Relaxed structures: SiC

The amount of N in strained SiC was varied, by putting it in place of one C atom (site 1 of 2) in cells of 32 and 8 atoms. In each cell the atoms and the lattice normal to the strained plane relaxed.

SiC (Cmc21), under -1% of biaxial strain in the (10-10) plane, relaxed in PBEsol (GPAW):
{"group": "Cmc2_1", "cell": {"a": 3.053, "b": 5.362, "c": 9.993}, "sites": [["C", "4a", 0, 0, 0.5003], ["C", "4a", 0, 0.331, 0.2496], ["Si", "4a", 0, 0.001, 0.6881], ["Si", "4a", 0, 0.332, 0.438]]}

N substituting for C (site 1 of 2) in SiC (Cmc21), under -1% of biaxial strain in the (10-10) plane, 6.25% N, relaxed in PBEsol (GPAW):
32
Lattice="6.1052 0 0 3.0526 -0.0003 5.3641 -3.0526 -9.9932 0.0005" pbc="T T T"
Si 0 -8.105 0.003
Si 3.053 -8.119 0.012
C 0 -4.982 0.012
C 0 -0.021 0.008
C -1.526 -7.5 0.908
C 1.526 -7.5 0.908
Si 1.528 -5.618 0.9
Si 4.577 -5.618 0.9
C 3.053 -2.496 1.767
N 6.105 -2.497 1.778
Si 3.053 -0.61 1.773
Si 6.105 -0.604 1.782
Si 1.532 -8.115 2.686
Si 4.573 -8.115 2.686
C 1.514 -4.984 2.673
C 4.591 -4.984 2.673
Si 1.552 -3.128 2.697
Si 4.553 -3.128 2.697
C 1.521 -0.017 2.681
C 4.584 -0.017 2.681
C 0 -7.516 3.589
C 3.053 -7.483 3.588
Si 3.053 -5.589 3.581
Si 6.105 -5.625 3.583
C 4.588 -2.495 4.463
C 7.622 -2.495 4.463
Si 4.585 -0.612 4.466
Si 7.626 -0.612 4.466
Si 3.053 -3.127 5.324
C 3.053 -9.984 5.364
C 6.105 -5.001 5.36
Si 6.105 -3.133 5.359

N substituting for C (site 1 of 2) in SiC (Cmc21), under -1% of biaxial strain in the (10-10) plane, 25% N, relaxed in PBEsol (GPAW):
8
Lattice="3.0526 0 0 -1.5263 -0.0022 -2.6681 0 9.9933 0.0082" pbc="T T T"
Si 1.526 1.87 -2.665
C 1.526 9.942 -2.658
C 0 2.488 -1.771
Si 0 4.393 -1.772
N 1.526 7.521 -0.89
Si 1.526 9.398 -0.885
C 0 5.018 0.001
Si 0 6.849 0.006
